Relaxed structures: Zr2TiPtSi4

The amount of Zn in Zr2TiPtSi4 was varied, by putting it in place of one Si atom (next to 2 Si, 2 Ti and 3 Zr) in cells of 32, 16 and 8 atoms. In each cell the atoms and the lattice relaxed.

Zr2TiPtSi4 (Pm), relaxed in PBE (VASP):
{"group": "Pm", "cell": {"a": 5.04, "b": 3.756, "c": 7.133, "beta": 90.89}, "sites": [["Pt", "1a", 0.8863, 0, 0.1072], ["Si", "1a", 0.1398, 0, 0.5523], ["Si", "1a", 0.3661, 0, 0.0527], ["Si", "1b", 0.6459, 0.5, 0.9659], ["Si", "1b", 0.8522, 0.5, 0.4686], ["Ti", "1a", 0.6162, 0, 0.7039], ["Zr", "1b", 0.1354, 0.5, 0.8227], ["Zr", "1b", 0.3582, 0.5, 0.3267]]}

Zn substituting for Si (next to 2 Si, 2 Ti and 3 Zr) in Zr2TiPtSi4 (Pm), 6.25% Zn, relaxed in PBE (VASP):
32
Lattice="-4.9998 0 6.8959 5.186 0 7.0291 -5.0929 7.5494 -0.0666" pbc="T T T"
Zr -4.389 5.663 1.189
Ti -1.917 3.787 2.037
Si 0.705 0.017 3.109
Si -4.351 3.774 3.142
Si -0.732 1.887 3.57
Si -5.79 5.674 3.681
Zr -3.09 1.887 4.663
Zr -3.204 5.72 4.655
Zr 1.704 1.887 4.756
Pt -5.58 3.798 5.846
Pt -5.565 7.542 6.201
Pt -0.472 3.782 6.268
Si -3.112 3.799 6.537
Si -8.205 7.525 6.47
Si 1.969 0.012 6.656
Si 1.969 3.763 6.656
Si 3.438 1.887 7.133
Si -6.776 5.63 7.108
Si -1.669 1.887 7.238
Si -1.683 5.694 7.175
Zr -4.295 1.887 8.048
Zr -4.296 5.661 8.152
Zr 0.834 1.887 8.27
Ti -6.958 7.525 8.986
Ti -1.824 7.537 9
Ti -1.865 3.799 9.053
Si -4.295 3.758 10.005
Si 0.835 0.001 10.171
Si -5.697 5.65 10.643
Zn -0.689 1.887 10.823
Zr -3.111 5.604 11.617
Pt -5.487 7.526 12.809

Zn substituting for Si (next to 2 Si, 2 Ti and 3 Zr) in Zr2TiPtSi4 (Pm), 12.5% Zn, relaxed in PBE (VASP):
16
Lattice="-5.1919 3.7916 -0.082 5.1919 3.7916 0.082 -0.1162 -3.7916 -6.7163" pbc="T T T"
Si -1.885 -1.896 -6.569
Si -1.906 1.896 -6.467
Zr 0.599 -1.896 -5.524
Zr 0.637 1.896 -5.547
Ti -2.091 -0.023 -4.674
Ti 3.101 0.023 -4.592
Si 0.607 0.018 -3.642
Si 0.607 3.774 -3.642
Zn -0.865 1.896 -3.007
Si 4.388 1.896 -2.976
Zr -3.421 1.896 -2.221
Zr 1.885 1.896 -2.163
Pt -0.618 -0.038 -0.994
Pt -0.618 3.83 -0.994
Si -3.27 3.8 -0.4
Si 1.922 3.783 -0.318

Zn substituting for Si (next to 2 Si, 2 Ti and 3 Zr) in Zr2TiPtSi4 (Pm), 25% Zn, relaxed in PBE (VASP):
8
Lattice="0 -3.8101 0 -5.2658 0 -0.1287 -0.1893 0 -6.6395" pbc="T T T"
Si -1.965 -1.905 -6.482
Zr -4.68 -1.905 -5.615
Ti -2.169 0 -4.645
Si -4.729 0 -3.695
Zn -0.928 -1.905 -3.002
Zr -3.477 -1.905 -2.243
Pt -0.597 0 -0.959
Si -3.274 0 -0.433

Zn substituting for Si (next to 2 Si, 2 Ti and 3 Zr) in Zr2TiPtSi4 (Pm), 25% Zn, relaxed in r2SCAN (VASP):
8
Lattice="0 -3.794 0 -5.2374 0 -0.1318 -0.1927 0 -6.617" pbc="T T T"
Si -1.956 -1.897 -6.47
Zr -4.657 -1.897 -5.597
Ti -2.163 0 -4.628
Si -4.724 0 -3.674
Zn -0.919 -1.897 -2.99
Zr -3.456 -1.897 -2.237
Pt -0.599 0 -0.965
Si -3.245 0 -0.435
